Relaxed structures: Sc3Ga

Films of Sc3Ga were cut with (111) or (311) faces. Each has the bulk's composition, and bare surfaces. The in-plane lattice was held at the bulk's, and all atoms relaxed.

Sc3Ga (Pm-3m), relaxed in r2SCAN+SOC:
{"group": "Pm-3m", "cell": {"a": 4.376}, "sites": [["Ga", "1a", 0, 0, 0], ["Sc", "3c", 0, 0.5, 0.5]]}

The (111) surface of Sc3Ga (Pm-3m), 10.0 Å film, relaxed in r2SCAN:
16
Lattice="6.1884 0 0 -3.0942 5.3593 0 0 0 20.4841" pbc="T T F"
Sc 0 1.814 6.387
Sc -1.523 4.452 6.387
Sc 1.523 4.452 6.387
Ga 3.094 1.786 6.646
Ga 0 3.573 8.935
Sc 1.546 0.892 8.96
Sc 4.643 0.892 8.96
Sc 3.094 3.574 8.96
Ga 0 0 11.549
Sc -1.546 2.68 11.524
Sc 1.546 2.68 11.524
Sc 0 5.358 11.524
Ga 3.094 1.786 13.838
Sc 0 1.759 14.097
Sc -1.571 4.48 14.097
Sc 1.571 4.48 14.097

The (111) surface of Sc3Ga (Pm-3m), 10.0 Å film, relaxed in PBEsol:
16
Lattice="6.1107 0 0 -3.0554 5.292 0 0 0 20.4841" pbc="T T F"
Sc 0 1.795 6.451
Sc -1.501 4.395 6.451
Sc 1.501 4.395 6.451
Ga 3.055 1.764 6.671
Ga 0 3.528 8.943
Sc 1.524 0.88 8.982
Sc 4.587 0.88 8.982
Sc 3.055 3.533 8.982
Ga 0 0 11.541
Sc -1.524 2.648 11.502
Sc 1.524 2.648 11.502
Sc 0 5.287 11.502
Ga 3.055 1.764 13.813
Sc 0 1.733 14.033
Sc -1.554 4.426 14.033
Sc 1.554 4.426 14.033

The (111) surface of Sc3Ga (Pm-3m), 10.0 Å film, relaxed in r2SCAN+SOC:
16
Lattice="6.1885 0 0 -3.0942 5.3594 0 0 0 20.4841" pbc="T T F"
Sc 0 1.814 6.387
Sc -1.523 4.452 6.387
Sc 1.523 4.452 6.387
Ga 3.094 1.786 6.646
Ga 0 3.573 8.935
Sc 1.546 0.892 8.96
Sc 4.643 0.892 8.96
Sc 3.094 3.574 8.96
Ga 0 0 11.549
Sc -1.546 2.68 11.524
Sc 1.546 2.68 11.524
Sc 0 5.358 11.524
Ga 3.094 1.786 13.838
Sc 0 1.759 14.097
Sc -1.571 4.48 14.097
Sc 1.571 4.48 14.097

The (311) surface of Sc3Ga (Pm-3m), 7.8 Å film, relaxed in r2SCAN:
24
Lattice="6.1884 0 0 -3.0942 10.2624 0 0 0 19.5141" pbc="T T F"
Sc 3.094 7.11 6.462
Sc 1.504 2.513 6.691
Sc 4.685 2.513 6.691
Ga 0 7.651 6.74
Sc 0 5.016 7.418
Sc -1.55 9.768 7.684
Sc 1.55 9.768 7.684
Ga 3.094 4.651 7.869
Ga 0 1.81 9.095
Sc 3.094 1.781 9.126
Sc -1.515 7.038 9.211
Sc 1.515 7.038 9.211
Sc 1.515 4.157 10.303
Sc 4.673 4.157 10.303
Ga 0 9.386 10.419
Sc 3.094 9.414 10.388
Ga 3.094 6.544 11.645
Sc 1.55 1.427 11.83
Sc 4.639 1.427 11.83
Sc 0 6.18 12.096
Ga 0 3.544 12.775
Sc -1.504 8.682 12.823
Sc 1.504 8.682 12.823
Sc 3.094 4.085 13.052

The (311) surface of Sc3Ga (Pm-3m), 7.8 Å film, relaxed in PBEsol:
24
Lattice="6.1107 0 0 -3.0554 10.1335 0 0 0 19.5141" pbc="T T F"
Sc 3.055 7.024 6.48
Sc 1.498 2.439 6.692
Sc 4.613 2.439 6.692
Ga 0 7.522 6.763
Sc 0 4.87 7.504
Sc -1.524 9.643 7.751
Sc 1.524 9.643 7.751
Ga 3.055 4.577 7.893
Ga 0 1.817 9.1
Sc 3.055 1.783 9.129
Sc -1.509 6.935 9.174
Sc 1.509 6.935 9.174
Sc 1.509 4.119 10.34
Sc 4.602 4.119 10.34
Ga 0 9.238 10.414
Sc 3.055 9.272 10.385
Ga 3.055 6.477 11.621
Sc 1.524 1.411 11.763
Sc 4.587 1.411 11.763
Sc 0 6.184 12.01
Ga 0 3.533 12.752
Sc -1.498 8.616 12.822
Sc 1.498 8.616 12.822
Sc 3.055 4.03 13.035

The (311) surface of Sc3Ga (Pm-3m), 7.8 Å film, relaxed in r2SCAN+SOC:
24
Lattice="6.1885 0 0 -3.0942 10.2624 0 0 0 19.5141" pbc="T T F"
Sc 3.094 7.113 6.463
Sc 1.504 2.516 6.69
Sc 4.685 2.516 6.69
Ga 0 7.653 6.74
Sc 0 5.018 7.418
Sc -1.55 9.769 7.683
Sc 1.55 9.769 7.683
Ga 3.094 4.653 7.869
Ga 0 1.809 9.094
Sc 3.094 1.781 9.125
Sc -1.515 7.039 9.211
Sc 1.515 7.039 9.211
Sc 1.515 4.157 10.303
Sc 4.674 4.157 10.303
Ga 0 9.387 10.421
Sc 3.094 9.414 10.389
Ga 3.094 6.542 11.645
Sc 1.55 1.426 11.831
Sc 4.639 1.426 11.831
Sc 0 6.178 12.096
Ga 0 3.543 12.774
Sc -1.504 8.679 12.824
Sc 1.504 8.679 12.824
Sc 3.094 4.083 13.051
